LaCoNb2O7Br (P4/mmm)

LaCoNb2O7Br was built from LaCuNb2O7Br (P4/mmm) by replacing Cu by Co.

We optimised the atoms and lattice with plane-wave r2SCAN in VASP, keeping the symmetry. For comparison we relaxed it with PBEsol (VASP) and the machine-learned potential PET-OMat-S.

Computing times, on virtual CPUs of a shared Intel Xeon server
Method | k-points | One run
r2SCAN (VASP) | 8×8×3 | not given
PBEsol (VASP) | 8×8×3 | not given
v2-sregTM (VASP) | 8×8×3 | not given
PET-OMat-S | n/a | under 1 s on 1 CPU
PBEsol+DMFT (w2dynamics) | 10×10×4 | 20 min on 8 CPUs
One run is the wall time to compute the 12-atom cell from scratch, at fixed geometry with those k-points, plus any analysis of its bands, orbitals and charges, which differs between methods. DMFT's k-points and times are for primitive cells, which can have fewer atoms, and one run covers its bands and all the iterations of its loop.

A machine-learned potential finds that this structure, once disturbed, distorts and gains at least 10 meV per atom. r2SCAN often misses the gap of magnetic compounds like this one. The formation energy's elemental references include the Br2 molecule. The density of states is a broadened average over interpolated bands, and can be 20% or more from the value at the Fermi level itself. The spins were started parallel, and another order may lie lower.

data_LaCoNb2O7Br
_symmetry_space_group_name_H-M 'P4/mmm'
_symmetry_Int_Tables_number 123
_cell_length_a 3.888
_cell_length_b 3.888
_cell_length_c 11.826
_cell_angle_alpha 90
_cell_angle_beta 90
_cell_angle_gamma 90
loop_
_atom_site_label
_atom_site_fract_x
_atom_site_fract_y
_atom_site_fract_z
O1 0.5 0.5 0
O2 0.5 0.5 0.3414
O3 0 0.5 0.1544
Co1 0.5 0.5 0.5
Br1 0 0 0.5
Nb1 0.5 0.5 0.1904
La1 0 0 0

Formation energy (eV/atom): r2SCAN gives −2.742, PBEsol gives −2.502
Spin moment per atom (μB): r2SCAN gives 0.25, PBEsol gives 0.24
Volume per atom (Å³): r2SCAN gives 14.89, PBEsol gives 14.63, PET-OMat-S gives 15.49
Bulk modulus (GPa): PET-OMat-S gives 132
Density of states within 0.4 eV of E_F (states/eV per atom): r2SCAN gives 0.24, PBEsol gives 0.37

It has no band gap in r2SCAN, and the states at the Fermi level are mainly Co d. Dynamical mean-field theory (PBEsol+DMFT in w2dynamics; U = 8.1 eV and J = 0.88 eV on Co d; a static U of 3 eV on Br p and 8 eV on O p; no 4f states) describes the paramagnet at 600 K. Such results depend on U and J, and a gap is typically 0.6 eV off. The paramagnet is an insulator, whose states are 76% Co d just below the gap and 0% just above. It has a gap of about 0.6 eV and unscreened d moments of up to 2.8 μB.

At 0 K, PET-OMat-S finds a vibration that is very soft or unstable.